Computed properties of CdPO3 (R3)

The starting structure is that of CdBiO3 (R3), with Bi replaced by P.

How was it computed?
Quantum ESPRESSO relaxed the cell in PBE+D3(BJ), with GBRV 1.5 ultrasoft PBE pseudopotentials, cutoffs of 45 Ry for the orbitals and 360 Ry for the density, and Gaussian smearing of 0.02 eV. That geometry also served for the hybrid HSE06 (our DFT code). A copy was also relaxed with the machine-learned potential MACE-MPA-0+D3(BJ).

Computing times, on virtual CPUs of a shared Intel Xeon (Granite Rapids) server
Method | k-points | One run
PBE+D3(BJ) (Quantum ESPRESSO) | 5×5×5 | not given
r2SCAN+D3(BJ)-ATM (our DFT code) | 5×5×5 | 44 s on 1 CPU
HSE06 (our DFT code) | 3×3×3 | 1.7 min on 1 CPU
MACE-MPA-0+D3(BJ) | n/a | under 1 s on 1 CPU
One run is the wall time to compute the 10-atom cell from scratch, at fixed geometry with those k-points, plus any analysis of its bands, orbitals and charges, which differs between methods.

The formation energy's elemental references include orthorhombic P.

Where are the atoms?
Trigonal, R3 (No. 146, hexagonal axes), with a = 5.611 Å, c = 18.549 Å
O 9b (0.1870, 0.3052, 0.2252), 9b (0.4190, 0.0739, 0.0770)
P 3a (0, 0, 0.7868), 3a (0, 0, 0.2234)
Cd 3a (0, 0, 0.6402), 3a (0, 0, 0.4420)

What does the calculation predict?
Band gap (eV): PBE+D3(BJ) gives 1.40, HSE06 gives 2.28
Formation energy (eV/atom): PBE+D3(BJ) gives −1.431, MACE-MPA-0+D3(BJ) gives −1.601
Volume per atom (Å³): PBE+D3(BJ) gives 16.86, MACE-MPA-0+D3(BJ) gives 17.24
Bulk modulus (GPa): MACE-MPA-0+D3(BJ) gives 30
Harmonic-mean electron mass (m_e): PBE+D3(BJ) gives 1.528

In PBE+D3(BJ) the gap is indirect; the valence edge is mainly P p and O p; the conduction edge is mainly P s, O p and Cd s. Local-orbital LDA in the program SIESTA disagrees on the volume per atom, giving 14.57 Å³.

What is known of its stability?
At 0 K, MACE-MPA-0+D3(BJ) finds no imaginary vibration in a supercell of 80 atoms.